Relaxed structures: PrSCl

Shear strain was applied to PrSCl between [110] and [001]. The strain is the decrease of the right angle between them, in hundredths of a radian. Only the atoms relaxed in the strained cells.

PrSCl (P4/nmm), +1.2% shear strain between [110] and [001], spin-polarized, relaxed in PBEsol (VASP):
{"group": "C2/m", "cell": {"a": 5.892, "b": 5.892, "c": 7.459, "beta": 90.69}, "sites": [["Cl", "4g", 0, 0.2501, 0], ["Pr", "4i", 0.2487, 0.5, 0.7313], ["S", "4i", 0.25, 0, 0.6415]]}

PrSCl (P4/nmm), +1.2% shear strain between [110] and [001], spin-polarized, relaxed in r2SCAN (VASP):
{"group": "C2/m", "cell": {"a": 6.009, "b": 6.009, "c": 7.578, "beta": 90.69}, "sites": [["Cl", "4g", 0, 0.25, 0], ["Pr", "4i", 0.2487, 0.5, 0.7322], ["S", "4i", 0.2495, 0.5, 0.3598]]}

PrSCl (P4/nmm), +2.4% shear strain between [110] and [001], spin-polarized, relaxed in PBEsol (VASP):
{"group": "C2/m", "cell": {"a": 5.892, "b": 5.892, "c": 7.46, "beta": 91.38}, "sites": [["Cl", "4g", 0, 0.2503, 0], ["Pr", "4i", 0.248, 0.5, 0.7305], ["S", "4i", 0.25, 0.5, 0.3592]]}

PrSCl (P4/nmm), +2.4% shear strain between [110] and [001], spin-polarized, relaxed in r2SCAN (VASP):
{"group": "C2/m", "cell": {"a": 6.009, "b": 6.009, "c": 7.579, "beta": 91.38}, "sites": [["Cl", "4g", 0, 0.25, 0], ["Pr", "4i", 0.2472, 0.5, 0.7322], ["S", "4i", 0.249, 0.5, 0.3599]]}

PrSCl (P4/nmm), +3.6% shear strain between [110] and [001], spin-polarized, relaxed in PBEsol (VASP):
{"group": "C2/m", "cell": {"a": 5.893, "b": 5.892, "c": 7.46, "beta": 92.06}, "sites": [["Cl", "4g", 0, 0.2505, 0], ["Pr", "4i", 0.2471, 0.5, 0.7305], ["S", "4i", 0.25, 0.5, 0.3593]]}

PrSCl (P4/nmm), +3.6% shear strain between [110] and [001], spin-polarized, relaxed in r2SCAN (VASP):
{"group": "C2/m", "cell": {"a": 6.01, "b": 6.009, "c": 7.58, "beta": 92.06}, "sites": [["Cl", "4g", 0, 0.25, 0], ["Pr", "4i", 0.2458, 0.5, 0.7322], ["S", "4i", 0.2485, 0.5, 0.3601]]}
